Monoclinic MgZn6O7 from first principles

The starting structure is that of ZnO (F-43m), with 1/7 of the Zn replaced by Mg in one ordered arrangement.

We optimised the atoms and lattice with plane-wave PBE in VASP, keeping the symmetry. We then ran the hybrid PBE0@PBE (GPAW) on the result. For comparison we relaxed it with the machine-learned potential SevenNet-0.

Computing times, on virtual CPUs of a shared server
Method | k-points | One run
PBE (VASP) | 9×9×3 | not given
PBE0@PBE (GPAW) | 5×5×2 | 23 min on 8 CPUs
SevenNet-0 | n/a | under 1 s on 1 CPU
One run is the wall time to compute the 14-atom cell from scratch, at fixed geometry with those k-points, plus any analysis of its bands, orbitals and charges, which differs between methods.

data_MgZn6O7
_symmetry_space_group_name_H-M 'Cm'
_symmetry_Int_Tables_number 8
_cell_length_a 10.843
_cell_length_b 3.276
_cell_length_c 9.791
_cell_angle_alpha 90
_cell_angle_beta 95.68
_cell_angle_gamma 90
loop_
_atom_site_label
_atom_site_fract_x
_atom_site_fract_y
_atom_site_fract_z
O1 0.536 0 0.8925
O2 0.9657 0 0.6068
O3 0.3927 0 0.3221
O4 0.8217 0 0.0355
O5 0.2488 0 0.7477
O6 0.6775 0 0.4668
O7 0.1073 0 0.1791
Mg1 0.1426 0 0.5701
Zn1 0.0006 0 0.9998
Zn2 0.4278 0 0.7139
Zn3 0.8557 0 0.4294
Zn4 0.2861 0 0.1429
Zn5 0.7153 0 0.8565
Zn6 0.5721 0 0.2868

Property | Method and value
Band gap (eV) | PBE gives 0.92, PBE0@PBE gives 3.34
Formation energy (eV/atom) | PBE gives −1.606, SevenNet-0 gives −1.635
Volume per atom (Å³) | PBE gives 12.36, SevenNet-0 gives 12.40
Bulk modulus (GPa) | SevenNet-0 gives 127
Harmonic-mean electron mass (m_e) | PBE gives 0.168
Harmonic-mean hole mass (m_e) | PBE gives 0.52

In PBE the gap is direct; the valence edge is mainly O p and Zn d; the conduction edge is mainly Zn s and O s.

A sample of this composition has been made, with a cell that fits P63mc (Farmer et al., 2023).

At 0 K, SevenNet-0 finds no imaginary vibration in a supercell of 56 atoms.